Relaxed structures from a DFT study of a vacancy on O's site in ZnInGaO4 (R3m); ordered model, (1 Ga + 3 In)-coordinated O site, neutral

They can include metastable forms, forms that only their symmetry keeps from distorting, and reference structures, such as a clean host or a free molecule. Many lattices were held, and may come from another functional.

A supercell with the defect (9 Ga, 9 In, 35 O and 9 Zn atoms), relaxed in r2SCAN:
62
Lattice="-4.9757 -8.6182 0 -9.9514 0 0 3.3171 -3.8303 -8.603" pbc="T T T"
Zn -9.956 -9.567 -8.585
Zn -8.294 -6.707 -8.591
Zn -6.637 -3.831 -8.575
Zn -3.313 -3.837 -8.584
Zn -0.005 -3.827 -8.591
O -3.326 -7.666 -8.206
O -8.293 -10.532 -8.046
O -4.945 -10.516 -8.031
O -1.684 -10.517 -8.014
O -6.604 -7.641 -8.031
O -0.028 -7.639 -8.014
O -4.974 -4.817 -8.014
O -1.654 -4.82 -8.014
O 1.649 -4.793 -8.033
Ga -3.326 -7.667 -6.334
Ga -11.611 -10.525 -6.056
Ga -8.29 -10.532 -6.068
Ga -4.981 -10.524 -6.059
O -9.947 -9.577 -6.097
O -6.637 -9.578 -6.119
Ga -9.965 -7.665 -6.053
Ga -6.628 -7.671 -6.06
O -8.294 -6.715 -6.091
Ga -8.3 -4.793 -6.07
Ga -4.968 -4.795 -6.056
Ga -1.668 -4.799 -6.052
O -6.637 -3.833 -6.094
O -3.315 -3.827 -6.097
O -0.009 -3.826 -6.09
O -3.324 -9.499 -5.987
O -4.912 -6.749 -5.986
O -1.738 -6.75 -5.994
O -9.959 -7.657 -4.115
O -6.64 -7.682 -4.119
O -8.301 -4.793 -4.124
O -4.968 -4.784 -4.129
O -1.659 -4.797 -4.115
O -6.627 -1.911 -4.128
O -3.309 -1.911 -4.117
O -0.022 -1.91 -4.119
In -13.276 -9.497 -3.095
In -4.91 -6.749 -3.096
In -6.635 -3.832 -3.068
In -9.947 -9.574 -3.047
In -6.642 -9.581 -3.005
In -11.649 -6.726 -3.026
In -8.293 -6.707 -3.05
In -9.955 -3.829 -3.05
In -3.312 -3.829 -3.048
O -8.305 -8.613 -1.962
O -6.598 -5.766 -2.045
O -9.958 -5.749 -1.981
O -4.973 -2.872 -2.016
O -1.659 -2.886 -1.962
O -8.293 -2.832 -2.046
O -11.581 -8.642 -1.948
O -5.008 -8.637 -1.934
O -3.322 -5.709 -1.949
Zn -6.625 -5.794 -0.108
Zn -4.942 -2.851 -0.079
Zn -8.33 -2.839 -0.108
Zn -9.946 -5.741 -0.005

A supercell with the defect (25 Ga, 25 In, 99 O and 25 Zn atoms), relaxed in r2SCAN:
174
Lattice="-8.2929 -4.7879 8.603 0 9.5758 8.603 -8.2929 4.7879 -8.603" pbc="T T T"
Ga -9.954 3.829 -6.091
Ga -6.632 3.829 -6.091
O -8.293 4.788 -6.095
Ga -8.293 6.706 -6.091
O -9.959 3.826 -4.141
O -6.627 3.826 -4.141
O -8.293 6.712 -4.141
In -9.959 1.912 -3.07
In -6.627 1.912 -3.07
In -11.617 4.783 -3.07
In -8.293 4.788 -3.094
In -4.97 4.783 -3.07
In -9.951 7.669 -3.07
In -6.635 7.669 -3.07
In -13.268 1.916 -3.039
In -3.318 1.916 -3.039
In -8.293 10.533 -3.039
O -11.602 2.878 -1.981
O -8.293 2.873 -2.033
O -4.984 2.878 -1.981
O -9.951 5.745 -2.033
O -6.635 5.745 -2.033
O -8.293 8.609 -1.98
Zn -8.293 2.834 -0.093
Zn -9.986 5.766 -0.093
Zn -6.6 5.766 -0.093
Zn -9.949 0.007 0.002
Zn -6.637 0.007 0.002
Zn -11.599 2.88 -0.005
Zn -4.987 2.88 -0.005
Zn -13.262 5.745 0.002
Zn -3.325 5.745 0.002
Zn -11.606 8.613 0.002
Zn -8.293 8.605 -0.005
Zn -4.98 8.613 0.002
O -8.293 4.788 0.406
O -13.261 1.92 0.548
O -3.325 1.92 0.548
O -8.293 10.525 0.548
O -9.922 1.937 0.578
O -6.664 1.937 0.578
O -11.577 4.803 0.577
O -5.009 4.803 0.577
O -9.948 7.625 0.578
O -6.638 7.625 0.578
Ga -8.293 4.788 2.278
Ga -11.606 -0.957 2.527
Ga -4.98 -0.957 2.527
Ga -8.293 -0.949 2.539
O -13.266 0.001 2.504
O -9.952 0.014 2.512
O -6.634 0.014 2.512
O -3.321 0.001 2.504
Ga -13.267 1.916 2.521
Ga -9.952 1.929 2.549
Ga -6.634 1.929 2.549
Ga -3.319 1.916 2.521
O -14.925 2.875 2.504
O -11.61 2.873 2.498
O -4.976 2.873 2.498
O -1.661 2.875 2.504
Ga -14.925 4.792 2.527
Ga -11.599 4.781 2.548
Ga -4.988 4.781 2.548
Ga -1.661 4.792 2.527
O -13.258 5.739 2.512
O -3.329 5.739 2.512
Ga -13.262 7.657 2.539
Ga -9.94 7.655 2.548
Ga -6.646 7.654 2.548
Ga -3.324 7.657 2.539
O -11.599 8.612 2.512
O -8.293 8.619 2.497
O -4.987 8.612 2.512
Ga -11.612 10.53 2.527
Ga -8.293 10.532 2.521
Ga -4.974 10.53 2.527
O -9.952 11.488 2.504
O -6.634 11.488 2.504
O -8.293 2.954 2.614
O -9.882 5.706 2.614
O -6.704 5.705 2.614
O -11.602 -0.958 4.482
O -4.984 -0.958 4.482
O -8.293 -0.949 4.49
O -13.262 1.919 4.473
O -9.959 1.921 4.49
O -6.627 1.921 4.49
O -3.324 1.919 4.473
O -14.924 4.796 4.482
O -11.608 4.779 4.49
O -4.978 4.779 4.49
O -1.662 4.796 4.482
O -13.261 7.657 4.49
O -9.943 7.665 4.49
O -6.643 7.665 4.49
O -3.325 7.657 4.49
O -11.615 10.527 4.482
O -8.293 10.526 4.473
O -4.971 10.527 4.482
In -8.293 2.934 5.548
In -9.899 5.715 5.547
In -6.687 5.715 5.547
In -8.293 -2.869 5.558
In -9.948 0.012 5.57
In -6.638 0.012 5.569
In -11.621 2.866 5.581
In -4.965 2.866 5.581
In -13.257 5.744 5.569
In -3.329 5.744 5.569
In -14.924 8.617 5.558
In -11.602 8.609 5.569
In -8.293 8.631 5.58
In -4.984 8.61 5.569
In -1.662 8.617 5.558
O -9.951 -1.91 6.622
O -6.635 -1.91 6.622
O -11.626 0.944 6.631
O -4.96 0.944 6.631
O -8.293 0.995 6.612
O -13.289 3.824 6.631
O -3.298 3.824 6.631
O -14.923 6.702 6.622
O -11.578 6.685 6.612
O -5.008 6.685 6.612
O -1.664 6.702 6.622
O -13.265 9.573 6.622
O -9.956 9.596 6.63
O -6.63 9.596 6.63
O -3.322 9.573 6.622
O -9.989 3.809 6.655
O -6.597 3.809 6.655
O -8.293 6.746 6.655
Zn -9.954 -1.909 8.593
Zn -6.632 -1.909 8.593
Zn -8.293 0.971 8.584
Zn -9.956 3.828 8.621
Zn -6.63 3.828 8.621
Zn -14.924 6.698 8.593
Zn -11.599 6.697 8.584
Zn -8.293 6.709 8.62
Zn -4.987 6.697 8.584
Zn -1.662 6.699 8.593
Zn -13.263 9.576 8.593
Zn -3.323 9.576 8.593
O -8.293 -2.871 9.151
O -9.952 0.007 9.157
O -6.634 0.007 9.157
O -11.62 2.867 9.174
O -8.293 2.876 9.177
O -4.966 2.867 9.174
O -13.263 5.742 9.157
O -9.949 5.745 9.177
O -6.637 5.745 9.177
O -3.323 5.742 9.157
O -14.926 8.618 9.151
O -11.604 8.616 9.157
O -8.293 8.63 9.174
O -4.982 8.616 9.157
O -1.66 8.618 9.151
O -8.293 0.955 11.12
Ga -8.293 2.871 11.142
O -9.957 3.828 11.127
O -6.629 3.828 11.127
Ga -9.953 5.747 11.142
Ga -6.633 5.747 11.142
O -11.613 6.705 11.12
O -8.293 6.709 11.128
O -4.973 6.705 11.12
O -8.293 2.871 13.094
O -9.953 5.747 13.093
O -6.633 5.747 13.093
O -8.293 4.788 15.22
Zn -8.293 4.788 17.188

A supercell with the defect (9 Ga, 9 In, 35 O and 9 Zn atoms), relaxed in HSE06:
62
Lattice="-4.9688 -8.6062 0 -9.9376 0 0 3.3125 -3.825 -8.6122" pbc="T T T"
Zn -4.973 -12.427 -8.608
Zn -0.004 -9.551 -8.598
Zn -8.282 -6.695 -8.608
Zn -6.629 -3.825 -8.587
Zn -3.307 -3.83 -8.598
O -3.321 -7.653 -8.199
O -8.281 -10.515 -8.044
O -4.942 -10.502 -8.033
O -1.679 -10.502 -8.013
O -6.599 -7.631 -8.033
O -0.025 -7.626 -8.014
O -4.967 -4.806 -8.013
O -1.65 -4.811 -8.013
O 1.645 -4.785 -8.03
Ga -3.321 -7.654 -6.332
Ga -11.594 -10.508 -6.058
Ga -8.278 -10.515 -6.07
Ga -4.976 -10.508 -6.062
O -9.933 -9.562 -6.094
O -6.628 -9.563 -6.113
Ga -9.95 -7.653 -6.055
Ga -6.62 -7.66 -6.062
O -8.282 -6.703 -6.087
Ga -8.288 -4.784 -6.07
Ga -4.96 -4.785 -6.058
Ga -1.666 -4.789 -6.055
O -6.628 -3.826 -6.091
O -3.31 -3.82 -6.094
O -0.008 -3.819 -6.086
O -3.32 -9.485 -6.002
O -4.906 -6.738 -6.001
O -1.736 -6.739 -6.004
O -6.628 -7.667 -4.122
O -9.946 -7.644 -4.118
O -8.288 -4.784 -4.125
O -4.961 -4.778 -4.132
O -1.657 -4.79 -4.118
O -6.619 -1.906 -4.131
O -3.305 -1.907 -4.118
O -0.018 -1.905 -4.122
In -9.934 -9.558 -3.056
In -13.257 -9.48 -3.098
In -8.28 -6.696 -3.059
In -4.901 -6.74 -3.098
In -9.94 -3.822 -3.06
In -6.625 -3.824 -3.076
In -3.308 -3.823 -3.057
In -6.631 -9.565 -3.017
In -11.635 -6.717 -3.035
O -6.59 -5.756 -2.054
O -8.281 -2.828 -2.054
O -11.558 -8.629 -1.958
O -8.291 -8.599 -1.978
O -9.944 -5.74 -1.997
O -3.315 -5.694 -1.959
O -4.966 -2.867 -2.028
O -1.656 -2.88 -1.978
O -5.006 -8.627 -1.943
Zn -6.616 -5.783 -0.108
Zn -8.318 -2.834 -0.108
Zn -4.937 -2.847 -0.082
Zn -9.934 -5.733 -0.014

A supercell with the defect (9 Ga, 9 In, 35 O and 9 Zn atoms), relaxed in PBEsol:
62
Lattice="-4.9748 -8.6167 0 -9.9497 0 0 3.3166 -3.8296 -8.5971" pbc="T T T"
Zn -6.624 -9.566 -8.59
Zn -0.005 -9.566 -8.587
Zn -8.292 -6.704 -8.582
Zn -6.631 -3.826 -8.577
Zn -3.314 -3.833 -8.587
Zn -0.005 -3.825 -8.582
O -3.325 -7.662 -8.205
O -8.293 -10.529 -8.049
O -4.94 -10.512 -8.024
O -1.685 -10.512 -8.014
O -6.6 -7.634 -8.024
O -0.031 -7.64 -8.016
O -4.973 -4.816 -8.015
O -1.659 -4.819 -8.016
O 1.654 -4.787 -8.037
Ga -3.324 -7.663 -6.336
Ga -11.609 -10.52 -6.054
Ga -8.289 -10.529 -6.066
Ga -4.979 -10.52 -6.053
O -9.945 -9.574 -6.093
O -6.636 -9.576 -6.119
Ga -9.966 -7.663 -6.051
Ga -6.626 -7.668 -6.054
O -8.294 -6.713 -6.092
Ga -8.298 -4.79 -6.07
Ga -4.966 -4.793 -6.054
Ga -1.669 -4.798 -6.051
O -6.634 -3.83 -6.093
O -3.314 -3.825 -6.093
O -0.01 -3.826 -6.091
O -3.323 -9.488 -5.955
O -4.903 -6.75 -5.954
O -1.743 -6.75 -5.968
O -9.957 -7.653 -4.108
O -6.641 -7.681 -4.111
O -8.3 -4.791 -4.121
O -4.967 -4.781 -4.123
O -1.657 -4.795 -4.109
O -6.624 -1.91 -4.123
O -3.307 -1.908 -4.113
O -0.024 -1.909 -4.11
In -13.273 -9.531 -3.081
In -4.941 -6.728 -3.082
In -6.634 -3.829 -3.071
In -9.944 -9.57 -3.047
In -6.643 -9.579 -2.997
In -11.614 -6.704 -3.006
In -8.292 -6.704 -3.047
In -9.953 -3.828 -3.047
In -3.311 -3.825 -3.047
O -11.601 -8.628 -1.967
O -8.304 -8.608 -1.958
O -4.984 -8.622 -1.952
O -6.606 -5.756 -2.039
O -9.944 -5.74 -1.968
O -3.323 -5.731 -1.967
O -4.973 -2.871 -2.018
O -1.658 -2.887 -1.958
O -8.289 -2.842 -2.039
Zn -6.626 -5.79 -0.104
Zn -8.329 -2.839 -0.104
Zn -4.941 -2.849 -0.084
